Computed properties of SnGe14Si (P3m1)

The starting structure is that of Ge (P6_3/mmc), with 1/16 of the Ge replaced by Si and 1/16 of the Ge replaced by Sn in one ordered arrangement.

The geometry is from r2SCAN (our DFT code, 500 eV cutoff) under symmetry constraints. Values from PBEsol (our DFT code) and the machine-learned potential PET-OMAD-S follow a separate relaxation.

Computing times, on virtual CPUs of a shared AMD EPYC server
Method | k-points | One run
r2SCAN (our DFT code) | 7×7×1 | 72 s on 1 CPU
r2SCAN (GPAW) | 7×7×1 | not given
PBEsol (our DFT code) | 7×7×1 | 54 s on 1 CPU
LAK (VASP) | 7×7×1 | not given
r2SCAN-L (VASP) | 7×7×1 | not given
HSE06 (our DFT code) | 3×3×1 | 67 s on 2 CPUs
HSE06 (VASP) | 3×3×1 | not given
PET-OMAD-S | n/a | under 1 s on 1 CPU
One run is the wall time to compute the 16-atom cell from scratch, at fixed geometry with those k-points, plus any analysis of its bands, orbitals and charges, which differs between methods. Semilocal runs correct the energies, forces and stresses of HSE06 (our DFT code) and HSE06 (VASP) for a coarse k-mesh, and a single run's time leaves them out.

The hardness isn't simulated, but is estimated as 0.151 times the shear modulus, by Teter's empirical rule. In tests on known covalent crystals, that was typically within 20% of the measured hardness, and at times 50% off. It leaves out the hardening of real samples by alloying, dopants and other defects.

The crystal is trigonal (P3m1). Its primitive cell in fractional coordinates:
a, b, c = 4.036, 4.036, 26.509 Å; α, β, γ = 90°, 90°, 120°
Si 0 0 0.921
Ge 0.3333 0.6667 0.1972
Ge 0.3333 0.6667 0.2891
Ge 0.3333 0.6667 0.4593
Ge 0.3333 0.6667 0.0423
Ge 0.6667 0.3333 0.1664
Ge 0 0 0.4288
Ge 0.6667 0.3333 0.0729
Ge 0.3333 0.6667 0.7063
Ge 0.3333 0.6667 0.7988
Ge 0.3333 0.6667 0.9496
Ge 0.3333 0.6667 0.5518
Ge 0.6667 0.3333 0.6759
Ge 0 0 0.8295
Ge 0.6667 0.3333 0.5824
Sn 0 0 0.3288

At 0 K, PBEsol finds no imaginary vibration at the zone centre. In r2SCAN it is unstable against its elements.

Method | Formation energy (eV/atom) | Bulk modulus (GPa) | Vickers hardness estimate (GPa) | Shear modulus (GPa)
r2SCAN | 0.037 | n/a | n/a | n/a
PBEsol | 0.033 | 65 | 6.4 | 43
PET-OMAD-S | 0.023 | 60 | 5.6 | 37